Cubic Hf6Co7Ga16 from first principles

The starting structure is Materials Project mp-1193188.

VASP relaxed the atoms and the lattice in PBE, with PBE PAW potentials (Co, Ga_d, Hf_pv), a 520 eV cutoff, Gaussian smearing of 0.1 eV and 4×4×4 k-points along the computed cell's own vectors. The spins are collinear and spin–orbit coupling is left out, so no moment has an orbital part. An atom's moment is the part within a sphere round it, so the atoms' moments needn't add up to the cell's.

Computing times, on virtual CPUs of a shared server
Method | k-points | Work | Runs | Total CPU time
PBE (VASP) | 4×4×4 | 1 cell of 29 atoms, relaxed | 4 | 12 h
A total includes any relaxation, mostly from another method's geometry, and further runs for band edges, spin states, other properties or references, whose cells and meshes can differ.

The PBE formation energy is against the pure elements, each relaxed by the same method, and has no fitted corrections. In a test on known compounds, such values lay typically 0.05 eV per atom from measured enthalpies, and over 0.18 in one case of ten. It doesn't show whether the crystal is stable against other compounds.

The crystal is cubic (Fm-3m). Its 29-atom cell in POSCAR format:
Hf6Co7Ga16
1.0
0 6.0126 6.0126
6.0126 0 6.0126
6.0126 6.0126 0
Co Ga Hf
7 16 6
Direct
0 0 0
0 0 0.5
0.5 0 0.5
0 0.5 0.5
0.5 0.5 0
0 0.5 0
0.5 0 0
0.8791 0.8791 0.3628
0.8791 0.3628 0.8791
0.3628 0.8791 0.8791
0.8791 0.8791 0.8791
0.1209 0.1209 0.6372
0.1209 0.6372 0.1209
0.6372 0.1209 0.1209
0.1209 0.1209 0.1209
0.6589 0.6589 0.0233
0.6589 0.0233 0.6589
0.0233 0.6589 0.6589
0.6589 0.6589 0.6589
0.3411 0.3411 0.9767
0.3411 0.9767 0.3411
0.9767 0.3411 0.3411
0.3411 0.3411 0.3411
0.6954 0.6954 0.3046
0.3046 0.6954 0.3046
0.6954 0.3046 0.3046
0.3046 0.3046 0.6954
0.6954 0.3046 0.6954
0.3046 0.6954 0.6954

Spin moments in μB, in the same order of atoms:
PBE: 0.00 0.00 0.00 0.00 0.00 0.00 0.00 0.00 0.00 0.00 0.00 0.00 0.00 0.00 0.00 0.00 0.00 0.00 0.00 0.00 0.00 0.00 0.00 0.00 0.00 0.00 0.00 0.00 0.00

Property | Method and value
Net spin moment of the 29-atom cell | PBE gives 0.00 μB
Formation energy | PBE gives −0.393 eV/atom
Volume | PBE gives 14.99 Å³ per atom

In PBE the state given has no atom with a moment of 0.1 μB or more, and no gap or one of under 0.1 eV. Its spins started with sizes of 2.5 μB on Co. The crystal was first relaxed from a start with parallel spins, and two other patterns of signs were then tried at that geometry. Both ended with much the same moments as the first. An order that wasn't tried may lie lower. The relaxation kept the symmetry of the atoms and their starting spins. Any distortions of under 0.02 Å were then averaged out.